Monoclinic MnFeCoNi2 from first principles

This crystal was derived from Fe2CoNi2 (Cm; itself made from Fe by substitution) by making a 2 + 2 superlattice of Fe and Mn (010) planes (on the ordered crystal's own axes).

Method
Structure relaxed by PBE in the program VASP. Also run on that structure: r2SCAN (our DFT code). Relaxed separately: the machine-learned potential MACE-MPA-0.

Computing times, on virtual CPUs of a shared Intel Xeon (Granite Rapids) server
Method | k-points | One run
PBE (VASP) | 7×6×5 | not given
r2SCAN (our DFT code) | 7×6×5 | 5.5 min on 12 CPUs
MACE-MPA-0 | n/a | 1.6 s on 1 CPU
One run is the wall time to compute the 20-atom cell from scratch, at fixed geometry with those k-points, plus any analysis of its bands, orbitals and charges, which differs between methods.

The formation energy's elemental references include antiferromagnetic fcc Mn. The spins were started parallel, and another order may lie lower.

Structure
Monoclinic, Pc (No. 7), with a = 6.245 Å, b = 5.138 Å, c = 8.406 Å, β = 120.9°
Mn 2a (0.812, 0.626, 0.203), 2a (0.390, 0.375, 0.097)
Fe 2a (0.814, 0.124, 0.206), 2a (0.388, 0.124, 0.596)
Co 2a (0.991, 0.371, 0.496), 2a (0.991, 0.122, 0.001)
Ni 2a (0.602, 0.629, 0.401), 2a (0.602, 0.122, 0.402), 2a (0.204, 0.372, 0.300), 2a (0.204, 0.123, 0.798)

Properties
Property | PBE | MACE-MPA-0 | r2SCAN
Formation energy (eV/atom) | 0.046 | 0.004 | n/a
Spin moment per atom (μB) | 1.73 | n/a | 1.92
Volume per atom (Å³) | 11.57 | 11.39 | n/a
Bulk modulus (GPa) | n/a | 155 | n/a

It has no band gap in PBE, and the states at the Fermi level are mainly Ni d, Co d and Mn d.

Stability
At 0 K, MACE-MPA-0 finds no imaginary vibration in a supercell of 80 atoms. In PBE it is unstable against its elements.